Computed properties of Na4OCl2 (I4/mmm)

This crystal was derived from Ag4OI2 (I4/mmm; itself made from Na4OBr2 by substitution) by replacing I by Cl, then replacing Ag by Na.

We optimised the atoms and lattice with plane-wave PBEsol in VASP, keeping the symmetry. For comparison we relaxed it with the machine-learned potential SevenNet-l3i5.

Computing times, on virtual CPUs of a shared server
Method | k-points | One run
PBEsol (VASP) | 8×8×8 | 3.8 min on 1 CPU
SevenNet-l3i5 | n/a | under 1 s on 1 CPU
One run is the wall time to compute the 7-atom cell from scratch, at fixed geometry with those k-points, plus any analysis of its bands, orbitals and charges, which differs between methods.

Property | PBEsol | SevenNet-l3i5
Band gap (eV) | 2.10 | n/a
Formation energy (eV/atom) | −1.570 | −1.577
Volume per atom (Å³) | 19.79 | 20.59
Bulk modulus (GPa) | 30 | 27
Harmonic-mean electron mass (m_e) | 0.371 | n/a
Shear modulus (GPa) | 17 | 15
Debye temperature from elasticity (K) | 344 | 329
Highest TO phonon at Γ (cm⁻¹) | 445 | 434

In PBEsol the gap is direct; the valence edge is mainly O p.

At 0 K, PBEsol finds no imaginary vibration at the zone centre, though SevenNet-l3i5 finds a vibration that is very soft or unstable.

Tetragonal, I4/mmm (No. 139), with a = 4.421 Å, c = 14.174 Å
O 2a (0, 0, 0)
Na 4e (0, 0, 0.1588), 4c (0, 1/2, 0)
Cl 4e (0, 0, 0.3504)